Relaxed structures: AuInTe2

In AuInTe2, a fraction x of the Te atoms was replaced by Se. Every composition used one cell of 16 atoms with 8 of these sites, and the atoms and the lattice relaxed.

AuInTe2 (I-42m), relaxed in HSE06 (VASP):
{"group": "I-42m", "cell": {"a": 6.297, "c": 14.316}, "sites": [["Au", "4e", 0, 0, 0.1036], ["In", "4d", 0, 0.5, 0.25], ["Te", "8i", 0.2127, 0.2127, 0.3721]]}

AuInTe2 (started in I-42m), relaxed in PBEsol (VASP):
{"group": "Fmm2", "cell": {"a": 8.774, "b": 8.776, "c": 13.775}, "sites": [["Au", "4a", 0, 0, 0.1023], ["Au", "4a", 0, 0, 0.8978], ["In", "8b", 0.25, 0.25, 0.25], ["Te", "8c", 0, 0.208, 0.6215], ["Te", "8d", 0.2079, 0, 0.3785]]}

AuInTe2 (I-42m), relaxed in GAM (VASP):
{"group": "I-42m", "cell": {"a": 6.505, "c": 14.942}, "sites": [["Au", "4e", 0, 0, 0.3962], ["In", "4d", 0, 0.5, 0.25], ["Te", "8i", 0.2184, 0.2184, 0.8699]]}

Au4In4Te7Se (Cm), relaxed in PBEsol (VASP):
{"group": "Cm", "cell": {"a": 13.724, "b": 8.711, "c": 8.705, "beta": 90.56}, "sites": [["Au", "2a", 0.1007, 0.5, 0.4996], ["Au", "2a", 0.1074, 0, 0.0062], ["Au", "2a", 0.396, 0, 0.5021], ["Au", "2a", 0.401, 0.5, 0.0006], ["In", "4b", 0.2479, 0.245, 0.2474], ["In", "4b", 0.2486, 0.2498, 0.75], ["Se", "2a", 0.1336, 0, 0.2835], ["Te", "2a", 0.1177, 0, 0.7106], ["Te", "2a", 0.1193, 0.5, 0.2061], ["Te", "2a", 0.1194, 0.5, 0.7941], ["Te", "4b", 0.3765, 0.2936, 0.5001], ["Te", "4b", 0.3795, 0.2065, 0.0011]]}

Au4In4Te7Se (Cm), relaxed in r2SCAN (VASP):
{"group": "Cm", "cell": {"a": 14.003, "b": 8.844, "c": 8.846, "beta": 90.28}, "sites": [["Au", "2a", 0.1012, 0.5, 0.5001], ["Au", "2a", 0.1082, 0, 0.0075], ["Au", "2a", 0.3956, 0, 0.5002], ["Au", "2a", 0.4002, 0.5, 0.0014], ["In", "4b", 0.2477, 0.2448, 0.2476], ["In", "4b", 0.2488, 0.2499, 0.7499], ["Se", "2a", 0.1367, 0, 0.2805], ["Te", "2a", 0.1213, 0, 0.7163], ["Te", "2a", 0.1225, 0.5, 0.2109], ["Te", "2a", 0.1229, 0.5, 0.7898], ["Te", "4b", 0.3733, 0.2892, 0.4987], ["Te", "4b", 0.3759, 0.2109, 0.0004]]}

Au4In4Te7Se (Cm), relaxed in GAM (VASP):
{"group": "Cm", "cell": {"a": 14.877, "b": 9.117, "c": 9.139, "beta": 91.19}, "sites": [["Au", "2a", 0.1019, 0.5, 0.4953], ["Au", "2a", 0.1098, 0, 0.0039], ["Au", "2a", 0.3948, 0, 0.504], ["Au", "2a", 0.3981, 0.5, 0.005], ["In", "4b", 0.2485, 0.2496, 0.7501], ["In", "4b", 0.2485, 0.2455, 0.248], ["Se", "2a", 0.1423, 0, 0.2713], ["Te", "2a", 0.126, 0, 0.7195], ["Te", "2a", 0.1274, 0.5, 0.2131], ["Te", "2a", 0.1279, 0.5, 0.7797], ["Te", "4b", 0.3681, 0.2833, 0.5027], ["Te", "4b", 0.3707, 0.2166, 0.0033]]}

Au4In4Te3Se5 (P1), relaxed in PBEsol (VASP):
16
Lattice="-2.9807 -3.0595 -6.8129 2.8868 2.9387 -6.7183 5.8731 -6.0045 -0.0114" pbc="T T T"
Au 5.748 -6.15 -12.165
In 2.895 -6.123 -10.165
In -0.079 -3.073 -10.161
In 2.894 -0.098 -10.096
Se 1.119 -1.339 -8.539
Te 4.614 -4.856 -8.305
Au 2.805 -3.042 -8.167
Au 2.884 -3.082 -5.338
Te -1.207 -1.277 -5.236
Te 4.672 -1.254 -5.174
Se 1.197 -4.786 -4.96
Se 7.051 -4.802 -4.967
In 2.958 -5.986 -3.389
Se 4.161 -4.299 -1.744
Se 1.662 -1.747 -1.738
Au 5.846 -6.031 -1.489

Au4In4Te3Se5 (P1), relaxed in r2SCAN (VASP):
16
Lattice="-3.0228 -3.0675 -6.9036 2.9622 2.9885 -6.8419 5.9935 -6.0651 -0.0077" pbc="T T T"
Au -0.099 -0.12 -12.332
In 2.978 -6.157 -10.314
In -0.054 -3.064 -10.308
In 2.985 -0.07 -10.261
Se 1.204 -1.332 -8.71
Te 4.71 -4.844 -8.477
Au 2.888 -3.041 -8.302
Au 2.936 -3.097 -5.41
Te -1.249 -1.306 -5.269
Te 4.74 -1.282 -5.221
Se 1.253 -4.805 -4.991
Se 1.238 1.243 -5
In 3.024 -6.034 -3.437
Se 4.285 -4.353 -1.812
Se 1.69 -1.729 -1.804
Au -0.017 -0.019 -1.519

Au4In4Te3Se5 (P1), relaxed in GAM (VASP):
16
Lattice="-3.1847 -3.2781 -7.4058 3.0115 2.9436 -7.1831 6.2213 -6.2467 -0.0706" pbc="T T T"
Au 6.059 -6.514 -13.135
In 3.006 -6.526 -11.028
In -0.134 -3.346 -11.009
Se 1.198 -1.637 -9.336
Te 4.742 -5.181 -9.118
Au 2.901 -3.36 -8.854
Au 3.04 -3.215 -5.759
Te 4.873 -7.641 -5.615
Te 4.866 -1.395 -5.454
Se 7.532 -4.957 -5.261
Se 1.334 -4.94 -5.288
In 3.107 -6.282 -3.723
In -0.009 -3.207 -3.696
Se 4.451 -4.625 -2.044
Se 1.67 -1.838 -2.014
Au -0.054 -0.121 -1.644

Au4In4TeSe7 (Pm), relaxed in r2SCAN (VASP):
{"group": "Pm", "cell": {"a": 7.931, "b": 8.373, "c": 8.004, "beta": 116.59}, "sites": [["Au", "1a", 0.1079, 0, 0.8892], ["Au", "1a", 0.8911, 0, 0.1054], ["Au", "1b", 0.3957, 0.5, 0.6151], ["Au", "1b", 0.6104, 0.5, 0.4034], ["In", "2c", 0.0034, 0.2483, 0.4955], ["In", "2c", 0.4974, 0.2464, 0.9986], ["Se", "1a", 0.4169, 0, 0.1582], ["Se", "1a", 0.8447, 0, 0.5786], ["Se", "1b", 0.9288, 0.5, 0.6543], ["Se", "2c", 0.375, 0.2112, 0.6315], ["Se", "2c", 0.8687, 0.2875, 0.1279], ["Te", "1b", 0.3154, 0.5, 0.0887]]}

Au4In4TeSe7 (Pm), relaxed in GAM (VASP):
{"group": "Pm", "cell": {"a": 8.251, "b": 8.66, "c": 8.525, "beta": 118.04}, "sites": [["Au", "1a", 0.1032, 0, 0.8799], ["Au", "1a", 0.8956, 0, 0.1135], ["Au", "1b", 0.4001, 0.5, 0.6215], ["Au", "1b", 0.6043, 0.5, 0.3972], ["In", "2c", 0.0032, 0.2484, 0.4962], ["In", "2c", 0.498, 0.2469, 0.999], ["Se", "1a", 0.4111, 0, 0.1393], ["Se", "1a", 0.8504, 0, 0.5742], ["Se", "1b", 0.9227, 0.5, 0.6383], ["Se", "2c", 0.3745, 0.2183, 0.6419], ["Se", "2c", 0.8696, 0.2806, 0.139], ["Te", "1b", 0.3221, 0.5, 0.0838]]}

AuInSe2 (Fmm2), relaxed in HSE06 (VASP):
{"group": "Fmm2", "cell": {"a": 8.314, "b": 8.314, "c": 13.744}, "sites": [["Au", "4a", 0, 0, 0.1095], ["Au", "4a", 0, 0, 0.8906], ["In", "8b", 0.25, 0.25, 0.25], ["Se", "8c", 0, 0.2111, 0.6326], ["Se", "8d", 0.2112, 0, 0.3674]]}

AuInSe2 (Fmm2), relaxed in PBEsol (VASP):
{"group": "Fmm2", "cell": {"a": 8.176, "b": 8.176, "c": 13.286}, "sites": [["Au", "4a", 0, 0, 0.1072], ["Au", "4a", 0, 0, 0.8929], ["In", "8b", 0.25, 0.25, 0.25], ["Se", "8c", 0, 0.2058, 0.6261], ["Se", "8d", 0.2057, 0, 0.3739]]}

AuInSe2 (started in Fmm2), relaxed in r2SCAN (VASP):
{"group": "I-42m", "cell": {"a": 5.865, "c": 13.457}, "sites": [["Au", "4e", 0, 0, 0.108], ["In", "4d", 0, 0.5, 0.25], ["Se", "8i", 0.2096, 0.2096, 0.3712]]}

AuInSe2 (Fmm2), relaxed in GAM (VASP):
{"group": "Fmm2", "cell": {"a": 8.568, "b": 8.568, "c": 14.263}, "sites": [["Au", "4a", 0, 0, 0.1092], ["Au", "4a", 0, 0, 0.8907], ["In", "8b", 0.25, 0.25, 0.25], ["Se", "8c", 0, 0.2164, 0.6344], ["Se", "8d", 0.2164, 0, 0.3657]]}
